Relaxed structures: Na2AuBi

In Na2AuBi, one Bi atom in 8 was replaced by Se, Sn or Sb. All runs used one cell of 32 atoms, in which the atoms and the lattice relaxed.

Na2AuBi (Cmcm), relaxed in r2SCAN (VASP):
{"group": "Cmcm", "cell": {"a": 9.41, "b": 7.669, "c": 5.908}, "sites": [["Au", "4a", 0, 0, 0], ["Bi", "4c", 0, 0.3059, 0.25], ["Na", "8g", 0.1798, 0.3266, 0.75]]}

Se substituting for Bi in Na2AuBi (Cmcm), 1 in 8, relaxed in r2SCAN (VASP):
{"group": "Fmm2", "cell": {"a": 11.819, "b": 18.64, "c": 15.174}, "sites": [["Au", "8d", 0.1195, 0, 0.6274], ["Au", "8d", 0.1297, 0, 0.1184], ["Au", "16e", 0.1244, 0.2468, 0.3755], ["Bi", "4a", 0, 0, 0.9683], ["Bi", "8b", 0.25, 0.25, 0.0289], ["Bi", "8c", 0, 0.2492, 0.2208], ["Bi", "8d", 0.2477, 0, 0.2756], ["Na", "8c", 0, 0.0884, 0.2914], ["Na", "8c", 0, 0.0908, 0.7883], ["Na", "8c", 0, 0.1563, 0.5356], ["Na", "8c", 0, 0.162, 0.0355], ["Na", "16e", 0.2492, 0.1623, 0.2148], ["Na", "16e", 0.2497, 0.089, 0.4619], ["Se", "4a", 0, 0, 0.4791]]}

Se substituting for Bi in Na2AuBi (Cmcm), 1 in 8, relaxed in PBEsol (VASP):
{"group": "Fmm2", "cell": {"a": 11.66, "b": 18.694, "c": 15.075}, "sites": [["Au", "8d", 0.1215, 0, 0.6249], ["Au", "8d", 0.1271, 0, 0.1203], ["Au", "16e", 0.1245, 0.2472, 0.3754], ["Bi", "4a", 0, 0, 0.9671], ["Bi", "8b", 0.25, 0.25, 0.0301], ["Bi", "8c", 0, 0.2491, 0.2195], ["Bi", "8d", 0.2498, 0, 0.2764], ["Na", "8c", 0, 0.089, 0.2918], ["Na", "8c", 0, 0.0921, 0.788], ["Na", "8c", 0, 0.1562, 0.5357], ["Na", "8c", 0, 0.1611, 0.0349], ["Na", "16e", 0.2489, 0.1617, 0.2152], ["Na", "16e", 0.2497, 0.0899, 0.4619], ["Se", "4a", 0, 0, 0.4794]]}

Sn substituting for Bi in Na2AuBi (Cmcm), 1 in 8, spin-polarized, relaxed in r2SCAN (VASP):
{"group": "Fmm2", "cell": {"a": 11.854, "b": 18.972, "c": 15.08}, "sites": [["Au", "8d", 0.124, 0, 0.6224], ["Au", "8d", 0.1264, 0, 0.1232], ["Au", "16e", 0.125, 0.2498, 0.8748], ["Bi", "4a", 0, 0, 0.9694], ["Bi", "8b", 0.25, 0.25, 0.0295], ["Bi", "8c", 0, 0.25, 0.7202], ["Bi", "8d", 0.2458, 0, 0.2803], ["Na", "8c", 0, 0.0897, 0.7845], ["Na", "8c", 0, 0.0905, 0.29], ["Na", "8c", 0, 0.1604, 0.5357], ["Na", "8c", 0, 0.1612, 0.0345], ["Na", "16e", 0.2484, 0.09, 0.4649], ["Na", "16e", 0.2498, 0.1612, 0.2147], ["Sn", "4a", 0, 0, 0.4723]]}

Sn substituting for Bi in Na2AuBi (Cmcm), 1 in 8, spin-polarized, relaxed in PBEsol (VASP):
{"group": "Fmm2", "cell": {"a": 11.665, "b": 19.009, "c": 14.98}, "sites": [["Au", "8d", 0.1241, 0, 0.6227], ["Au", "8d", 0.1259, 0, 0.1236], ["Au", "16e", 0.125, 0.25, 0.3747], ["Bi", "4a", 0, 0, 0.9679], ["Bi", "8b", 0.25, 0.25, 0.0309], ["Bi", "8c", 0, 0.25, 0.2187], ["Bi", "8d", 0.246, 0, 0.282], ["Na", "8c", 0, 0.0902, 0.7835], ["Na", "8c", 0, 0.0912, 0.2901], ["Na", "8c", 0, 0.1596, 0.5349], ["Na", "8c", 0, 0.1603, 0.0341], ["Na", "16e", 0.2483, 0.0906, 0.4655], ["Na", "16e", 0.2496, 0.1601, 0.2148], ["Sn", "4a", 0, 0, 0.471]]}

Sb substituting for Bi in Na2AuBi (Cmcm), 1 in 8, relaxed in r2SCAN (VASP):
{"group": "Fmm2", "cell": {"a": 11.809, "b": 18.782, "c": 15.302}, "sites": [["Au", "8d", 0.1244, 0, 0.1247], ["Au", "8d", 0.1261, 0, 0.6219], ["Au", "16e", 0.125, 0.2496, 0.3749], ["Bi", "4a", 0, 0, 0.9711], ["Bi", "8b", 0.25, 0.25, 0.0279], ["Bi", "8c", 0, 0.2492, 0.2217], ["Bi", "8d", 0.2486, 0, 0.7767], ["Na", "8c", 0, 0.0884, 0.2923], ["Na", "8c", 0, 0.0903, 0.7883], ["Na", "8c", 0, 0.1598, 0.0383], ["Na", "8c", 0, 0.1601, 0.5378], ["Na", "16e", 0.2485, 0.0889, 0.4615], ["Na", "16e", 0.2493, 0.1603, 0.212], ["Sb", "4a", 0, 0, 0.4765]]}

Sb substituting for Bi in Na2AuBi (Cmcm), 1 in 8, relaxed in PBEsol (VASP):
{"group": "Fmm2", "cell": {"a": 11.668, "b": 18.841, "c": 15.166}, "sites": [["Au", "8d", 0.1242, 0, 0.1247], ["Au", "8d", 0.1261, 0, 0.6224], ["Au", "16e", 0.125, 0.2497, 0.3749], ["Bi", "4a", 0, 0, 0.9696], ["Bi", "8b", 0.25, 0.25, 0.0294], ["Bi", "8c", 0, 0.2494, 0.2203], ["Bi", "8d", 0.2491, 0, 0.7782], ["Na", "8c", 0, 0.0891, 0.292], ["Na", "8c", 0, 0.0903, 0.7862], ["Na", "8c", 0, 0.1596, 0.0366], ["Na", "8c", 0, 0.1596, 0.5364], ["Na", "16e", 0.2487, 0.0895, 0.4626], ["Na", "16e", 0.2491, 0.16, 0.2132], ["Sb", "4a", 0, 0, 0.4756]]}
